Relaxed structures: Al4Zr2C5

Biaxial strain was applied to Al4Zr2C5 in the (0001) plane. Positive strain is tensile. Indices refer to the conventional cell of the ordered crystal (R-3m). The atoms and the rest of the lattice relaxed, so that the only stress is the imposed one.

Al4Zr2C5 (R-3m), -1.5% biaxial strain in the (0001) plane, relaxed in r2SCAN (VASP):
{"group": "R-3m", "cell": {"a": 3.291, "c": 41.253}, "sites": [["Al", "6c", 0, 0, 0.311], ["Al", "6c", 0, 0, 0.4107], ["C", "3b", 0, 0, 0.5], ["C", "6c", 0, 0, 0.2341], ["C", "6c", 0, 0, 0.3638], ["Zr", "6c", 0, 0, 0.1335]]}

Al4Zr2C5 (R-3m), -1.5% biaxial strain in the (0001) plane, relaxed in PBEsol (VASP):
{"group": "R-3m", "cell": {"a": 3.282, "c": 41.121}, "sites": [["Al", "6c", 0, 0, 0.3107], ["Al", "6c", 0, 0, 0.4113], ["C", "3b", 0, 0, 0.5], ["C", "6c", 0, 0, 0.2335], ["C", "6c", 0, 0, 0.364], ["Zr", "6c", 0, 0, 0.1337]]}

Al4Zr2C5 (R-3m), -0.75% biaxial strain in the (0001) plane, relaxed in r2SCAN (VASP):
{"group": "R-3m", "cell": {"a": 3.316, "c": 41.126}, "sites": [["Al", "6c", 0, 0, 0.311], ["Al", "6c", 0, 0, 0.4108], ["C", "3b", 0, 0, 0.5], ["C", "6c", 0, 0, 0.234], ["C", "6c", 0, 0, 0.3637], ["Zr", "6c", 0, 0, 0.1335]]}

Al4Zr2C5 (R-3m), -0.75% biaxial strain in the (0001) plane, relaxed in PBEsol (VASP):
{"group": "R-3m", "cell": {"a": 3.307, "c": 40.98}, "sites": [["Al", "6c", 0, 0, 0.3107], ["Al", "6c", 0, 0, 0.4113], ["C", "3b", 0, 0, 0.5], ["C", "6c", 0, 0, 0.2335], ["C", "6c", 0, 0, 0.3639], ["Zr", "6c", 0, 0, 0.1338]]}

Al4Zr2C5 (R-3m), +0.75% biaxial strain in the (0001) plane, relaxed in r2SCAN (VASP):
{"group": "R-3m", "cell": {"a": 3.366, "c": 40.879}, "sites": [["Al", "6c", 0, 0, 0.311], ["Al", "6c", 0, 0, 0.4109], ["C", "3b", 0, 0, 0.5], ["C", "6c", 0, 0, 0.2339], ["C", "6c", 0, 0, 0.3636], ["Zr", "6c", 0, 0, 0.1335]]}

Al4Zr2C5 (R-3m), +0.75% biaxial strain in the (0001) plane, relaxed in PBEsol (VASP):
{"group": "R-3m", "cell": {"a": 3.357, "c": 40.706}, "sites": [["Al", "6c", 0, 0, 0.3106], ["Al", "6c", 0, 0, 0.4115], ["C", "3b", 0, 0, 0.5], ["C", "6c", 0, 0, 0.2334], ["C", "6c", 0, 0, 0.3638], ["Zr", "6c", 0, 0, 0.1338]]}

Al4Zr2C5 (R-3m), +1.5% biaxial strain in the (0001) plane, relaxed in r2SCAN (VASP):
{"group": "R-3m", "cell": {"a": 3.391, "c": 40.76}, "sites": [["Al", "6c", 0, 0, 0.311], ["Al", "6c", 0, 0, 0.4109], ["C", "3b", 0, 0, 0.5], ["C", "6c", 0, 0, 0.2338], ["C", "6c", 0, 0, 0.3635], ["Zr", "6c", 0, 0, 0.1335]]}

Al4Zr2C5 (R-3m), +1.5% biaxial strain in the (0001) plane, relaxed in PBEsol (VASP):
{"group": "R-3m", "cell": {"a": 3.382, "c": 40.573}, "sites": [["Al", "6c", 0, 0, 0.3106], ["Al", "6c", 0, 0, 0.4116], ["C", "3b", 0, 0, 0.5], ["C", "6c", 0, 0, 0.2333], ["C", "6c", 0, 0, 0.3637], ["Zr", "6c", 0, 0, 0.1338]]}

Al4Zr2C5 (R-3m), +1.5% biaxial strain in the (0001) plane, relaxed in LDA (CP2K):
{"group": "R-3m", "cell": {"a": 3.345, "c": 40.147}, "sites": [["Al", "6c", 0, 0, 0.3107], ["Al", "6c", 0, 0, 0.4114], ["C", "3b", 0, 0, 0.5], ["C", "6c", 0, 0, 0.2334], ["C", "6c", 0, 0, 0.3637], ["Zr", "6c", 0, 0, 0.1337]]}

Al4Zr2C5 (R-3m), +1.5% biaxial strain in the (0001) plane, other dimensions held, relaxed in r2SCAN (VASP):
{"group": "R-3m", "cell": {"a": 3.391, "c": 41.0}, "sites": [["Al", "6c", 0, 0, 0.311], ["Al", "6c", 0, 0, 0.4109], ["C", "3b", 0, 0, 0.5], ["C", "6c", 0, 0, 0.2338], ["C", "6c", 0, 0, 0.3636], ["Zr", "6c", 0, 0, 0.1336]]}

Al4Zr2C5 (R-3m), +1.5% biaxial strain in the (0001) plane, other dimensions held, relaxed in PBEsol (VASP):
{"group": "R-3m", "cell": {"a": 3.382, "c": 40.842}, "sites": [["Al", "6c", 0, 0, 0.3106], ["Al", "6c", 0, 0, 0.4116], ["C", "3b", 0, 0, 0.5], ["C", "6c", 0, 0, 0.2332], ["C", "6c", 0, 0, 0.3638], ["Zr", "6c", 0, 0, 0.1339]]}
